Relaxed structures: Ni3Sn

In Ni3Sn, one Ni atom in 24 was replaced by Fe, Co or Cu. All runs used one cell of 32 atoms, in which the atoms and the lattice relaxed.

Fe substituting for Ni in Ni3Sn (Pm-3m), 1 in 24, spin-polarized, relaxed in PBEsol (VASP):
{"group": "P4/mmm", "cell": {"a": 7.38, "c": 7.338}, "sites": [["Fe", "1a", 0, 0, 0], ["Ni", "1b", 0, 0, 0.5], ["Ni", "1c", 0.5, 0.5, 0], ["Ni", "1d", 0.5, 0.5, 0.5], ["Ni", "2e", 0, 0.5, 0.5], ["Ni", "2f", 0, 0.5, 0], ["Ni", "8s", 0, 0.25, 0.2474], ["Ni", "8t", 0.2495, 0.5, 0.2518], ["Sn", "4j", 0.2536, 0.2536, 0], ["Sn", "4k", 0.249, 0.249, 0.5]]}

Co substituting for Ni in Ni3Sn (Pm-3m), 1 in 24, spin-polarized, relaxed in PBEsol (VASP):
{"group": "P4/mmm", "cell": {"a": 7.35, "c": 7.369}, "sites": [["Co", "1a", 0, 0, 0], ["Ni", "1b", 0, 0, 0.5], ["Ni", "1c", 0.5, 0.5, 0], ["Ni", "1d", 0.5, 0.5, 0.5], ["Ni", "2e", 0, 0.5, 0.5], ["Ni", "2f", 0, 0.5, 0], ["Ni", "8s", 0, 0.2497, 0.2499], ["Ni", "8t", 0.2498, 0.5, 0.2498], ["Sn", "4j", 0.2495, 0.2495, 0], ["Sn", "4k", 0.2501, 0.2501, 0.5]]}

Cu substituting for Ni in Ni3Sn (Pm-3m), 1 in 24, relaxed in PBEsol (VASP):
{"group": "P4/mmm", "cell": {"a": 7.382, "c": 7.329}, "sites": [["Cu", "1a", 0, 0, 0], ["Ni", "1b", 0, 0, 0.5], ["Ni", "1c", 0.5, 0.5, 0], ["Ni", "1d", 0.5, 0.5, 0.5], ["Ni", "2e", 0, 0.5, 0.5], ["Ni", "2f", 0, 0.5, 0], ["Ni", "8s", 0, 0.2508, 0.2484], ["Ni", "8t", 0.2499, 0.5, 0.2515], ["Sn", "4j", 0.2534, 0.2534, 0], ["Sn", "4k", 0.2491, 0.2491, 0.5]]}

Cu substituting for Ni in Ni3Sn (Pm-3m), 1 in 24, relaxed in r2SCAN (VASP):
{"group": "P4/mmm", "cell": {"a": 7.411, "c": 7.356}, "sites": [["Cu", "1a", 0, 0, 0], ["Ni", "1b", 0, 0, 0.5], ["Ni", "1c", 0.5, 0.5, 0], ["Ni", "1d", 0.5, 0.5, 0.5], ["Ni", "2e", 0, 0.5, 0.5], ["Ni", "2f", 0, 0.5, 0], ["Ni", "8s", 0, 0.2509, 0.2483], ["Ni", "8t", 0.2499, 0.5, 0.2516], ["Sn", "4j", 0.2534, 0.2534, 0], ["Sn", "4k", 0.2491, 0.2491, 0.5]]}
